Tetragonal Rb2KNi3F9 from first principles

The starting structure is that of K3MgCu2F9 (P4/mmm), with Mg replaced by Ni, the K on one of its sites replaced by Rb, and Cu replaced by Ni.

VASP relaxed the atoms and the lattice in PBE+U, with PBE PAW potentials (F, K_sv, Ni_pv, Rb_sv), a 520 eV cutoff, Gaussian smearing of 0.05 eV, U = 6.2 eV on Ni d and 6×6×2 k-points along the computed cell's own vectors. r2SCAN was run once at that geometry, with no U, from the same starting spins. The spins are collinear and spin–orbit coupling is left out, so no moment has an orbital part. An atom's moment is the part within a sphere round it, so the atoms' moments needn't add up to the cell's. In a test, such moments on V to Ni lay typically 0.2 to 0.4 μB from measured ordered moments. In a test, a search of spin orders like the one below ended with antiparallel spins for three in four known antiferromagnets, and with parallel ones for seven in eight ferromagnets.

Computing times, on virtual CPUs of a shared Intel Xeon server
Method | k-points | Work | Runs | Total CPU time
PBE+U (VASP) | 6×6×2 | 1 cell of 15 atoms, relaxed | 6 | 93 min
r2SCAN (VASP) | 6×6×2 | 1 cell of 15 atoms, fixed geometry | 1 | 51 min
A total includes any relaxation, mostly from another method's geometry, and further runs for band edges, spin states, other properties or references, whose cells and meshes can differ.

The PBE+U formation energy is against the pure elements, each relaxed by the same method but with no U on Ni. It includes the fitted corrections of Wang et al. (2021) that the Materials Project uses: −0.462 eV for each F and −2.541 eV for each Ni. In a test on known compounds, such values lay typically 0.05 eV per atom from measured enthalpies, and over 0.18 in one case of ten. It doesn't show whether the crystal is stable against other compounds.

The crystal is tetragonal (P4/mmm). Its 15-atom cell in POSCAR format:
Rb2KNi3F9
1.0
4.1122 0 0
0 4.1122 0
0 0 12.3243
F K Ni Rb
9 1 3 2
Direct
0.5 0 0
0.5 0 0.3381
0.5 0 0.6619
0.5 0.5 0.832
0.5 0.5 0.168
0.5 0.5 0.5
0 0.5 0
0 0.5 0.3381
0 0.5 0.6619
0 0 0.5
0.5 0.5 0
0.5 0.5 0.3358
0.5 0.5 0.6642
0 0 0.8312
0 0 0.1688

Spin moments in μB, in the same order of atoms:
PBE+U: 0.04 0.04 −0.04 0.00 0.04 0.00 0.04 0.04 −0.04 0.00 1.86 1.86 −1.85 0.00 0.00
r2SCAN: 0.06 0.06 −0.06 0.00 0.06 0.00 0.06 0.06 −0.06 0.00 1.79 1.78 −1.77 0.00 0.00

Net spin moment of the 15-atom cell: PBE+U gives 2.00 μB, r2SCAN gives 2.02 μB
Formation energy: PBE+U gives −2.645 eV/atom
Volume: PBE+U gives 13.89 Å³ per atom

In PBE+U the state given has antiparallel spins that don't cancel, and a gap at the computed k-points. Its spins started with sizes of 3 μB on Ni. The crystal was first relaxed from a start with parallel spins, and two other patterns of signs were then tried at that geometry. The lower lay 10 meV per atom of Ni below the first state, so it was relaxed in its turn and is the one given. The first had parallel spins, with a net moment of 6.00 μB for this cell. An order that wasn't tried may lie lower. The relaxation kept the symmetry of the atoms and their starting spins. Any distortions of under 0.02 Å were then averaged out.